Cubic Zr4C3O from first principles

This crystal was modelled from ZrC (Fm-3m) by replacing 25% of the C by O in an ordered pattern.

Method
Structure relaxed by r2SCAN in our DFT code. Relaxed separately: the hybrid HSE06 (our DFT code), PBEsol (our DFT code) and the hybrid HISS+SOC (our DFT code).

Computing times, on virtual CPUs of a shared AMD EPYC server
Method | k-points | One run
r2SCAN (our DFT code) | 8×8×8 | 19 s on 1 CPU
r2SCAN (VASP) | 8×8×8 | not given
PBEsol (our DFT code) | 8×8×8 | 14 s on 1 CPU
MS2 (VASP) | 8×8×8 | not given
TM (VASP) | 8×8×8 | not given
HSE06 (our DFT code) | 7×7×7 | 32 s on 4 CPUs
HISS+SOC (our DFT code) | 7×7×7 | 85 s on 12 CPUs
One run is the wall time to compute the 8-atom cell from scratch, at fixed geometry with those k-points, plus any analysis of its bands, orbitals and charges, which differs between methods.

The formation energy's elemental references include diamond-cubic C. HSE06 tends to make a metal's bands too wide and its moments too large, so a GGA is often nearer to measurement. HISS+SOC tends to make a metal's bands too wide and its moments too large, so a GGA is often nearer to measurement. HISS is a doubly range-separated hybrid on PBE, with exact exchange only at middle range. The density of states is a broadened average over interpolated bands, and can be 20% or more from the value at the Fermi level itself.

Structure
The crystal is cubic (Pm-3m). Its primitive cell in extended XYZ format, in Å:
8
Lattice="0 -4.675 0 -4.675 0 0 0 0 -4.675" pbc="T T T"
O -2.337 -2.337 -2.337
C 0 -2.337 0
C -2.337 0 0
C 0 0 -2.337
Zr 0 0 0
Zr -2.337 0 -2.337
Zr 0 -2.337 -2.337
Zr -2.337 -2.337 0

Properties
Property | Method and value
Formation energy (eV/atom) | r2SCAN gives −1.542, HSE06 gives −1.471, PBEsol gives −1.429
Volume per atom (Å³) | r2SCAN gives 12.77, HSE06 gives 12.59, PBEsol gives 12.45, HISS+SOC gives 12.54
Bulk modulus (GPa) | HSE06 gives 242, PBEsol gives 239
Density of states within 0.4 eV of E_F (states/eV per atom) | r2SCAN gives 0.25, HSE06 gives 0.21, PBEsol gives 0.27, HISS+SOC gives 0.20
Shear modulus (GPa) | HSE06 gives 185, PBEsol gives 171
Debye temperature from elasticity (K) | HSE06 gives 733, PBEsol gives 704

It has no band gap in r2SCAN, and the states at the Fermi level are mainly Zr d and C p. It has none in HSE06 or HISS+SOC either.

Stability
At 0 K, r2SCAN finds no imaginary vibration at the zone centre.